Relaxed structures: GaAlSb2

Films of GaAlSb2 with (100) faces were cut to different thicknesses. Each has the bulk's composition, and bare surfaces. Indices refer to the conventional cell of the ordered crystal (P-4m2). On the cubic axes of the simpler crystal in which Al and Ga aren't told apart, (100) is of the type {110}. The in-plane lattice was held at the bulk's, and all atoms relaxed.

The (100) surface of GaAlSb2 (P-4m2), 6.5 Å film, relaxed in PBEsol (VASP):
12
Lattice="12.2469 0 0 0 4.3485 0 0 0 17.3486" pbc="T T F"
Sb 3.042 2.174 6.24
Sb 9.122 2.174 6.231
Ga 4.351 0 6.974
Al 10.457 0 6.958
Sb 0.255 0 8.674
Sb 6.385 0 8.674
Al 1.859 2.174 8.674
Ga 7.98 2.174 8.674
Ga 4.351 0 10.375
Al 10.457 0 10.39
Sb 3.042 2.174 11.108
Sb 9.122 2.174 11.117

The (100) surface of GaAlSb2 (P-4m2), 10.9 Å film, relaxed in PBEsol (VASP):
20
Lattice="12.2469 0 0 0 4.3485 0 0 0 21.6971" pbc="T T F"
Sb 3.013 2.174 6.236
Sb 9.048 2.174 6.242
Ga 4.262 0 7.047
Al 10.329 0 7.044
Al 1.718 2.174 8.586
Ga 7.815 2.174 8.616
Sb 0.163 0 8.667
Sb 6.283 0 8.708
Ga 4.712 0 10.849
Al 10.852 0 10.849
Sb 3.171 2.174 10.849
Sb 9.288 2.174 10.849
Sb 0.163 0 13.03
Sb 6.283 0 12.989
Al 1.718 2.174 13.112
Ga 7.815 2.174 13.081
Ga 4.262 0 14.65
Al 10.329 0 14.653
Sb 3.013 2.174 15.462
Sb 9.048 2.174 15.455

The (100) surface of GaAlSb2 (P-4m2), 15.2 Å film, relaxed in PBEsol (VASP):
28
Lattice="12.2469 0 0 0 4.3485 0 0 0 26.0457" pbc="T T F"
Sb 2.986 2.174 6.227
Sb 9.021 2.174 6.238
Ga 4.232 0 7.049
Al 10.3 0 7.045
Al 1.678 2.174 8.57
Ga 7.774 2.174 8.602
Sb 0.124 0 8.684
Sb 6.245 0 8.724
Sb 3.152 2.174 10.819
Sb 9.245 2.174 10.831
Ga 4.68 0 10.872
Al 10.797 0 10.858
Sb 0.097 0 13.023
Sb 6.213 0 13.023
Al 1.639 2.174 13.023
Ga 7.733 2.174 13.023
Ga 4.68 0 15.174
Al 10.797 0 15.187
Sb 3.152 2.174 15.226
Sb 9.245 2.174 15.214
Sb 6.245 0 17.321
Sb 0.124 0 17.362
Ga 7.774 2.174 17.444
Al 1.678 2.174 17.475
Ga 4.232 0 18.997
Al 10.3 0 19
Sb 2.986 2.174 19.819
Sb 9.021 2.174 19.808

The (100) surface of GaAlSb2 (P-4m2), 19.6 Å film, relaxed in PBEsol (VASP):
36
Lattice="12.2469 0 0 0 4.3485 0 0 0 30.3943" pbc="T T F"
Sb 2.974 2.174 6.223
Sb 9.001 2.174 6.238
Al 10.279 0 7.049
Ga 4.215 0 7.055
Al 1.66 2.174 8.563
Ga 7.753 2.174 8.601
Sb 0.106 0 8.685
Sb 6.225 0 8.735
Sb 3.13 2.174 10.813
Sb 9.233 2.174 10.825
Ga 4.657 0 10.882
Al 10.785 0 10.864
Sb 0.073 0 13.04
Sb 6.193 0 13.033
Al 1.616 2.174 13.013
Ga 7.71 2.174 13.005
Ga 4.673 0 15.197
Al 10.756 0 15.197
Sb 3.154 2.174 15.197
Sb 9.216 2.174 15.197
Sb 0.073 0 17.355
Sb 6.193 0 17.361
Al 1.616 2.174 17.382
Ga 7.71 2.174 17.389
Ga 4.657 0 19.512
Al 10.785 0 19.53
Sb 3.13 2.174 19.582
Sb 9.233 2.174 19.569
Sb 0.106 0 21.709
Sb 6.225 0 21.659
Al 1.66 2.174 21.832
Ga 7.753 2.174 21.793
Ga 4.215 0 23.339
Al 10.279 0 23.346
Sb 2.974 2.174 24.171
Sb 9.001 2.174 24.157
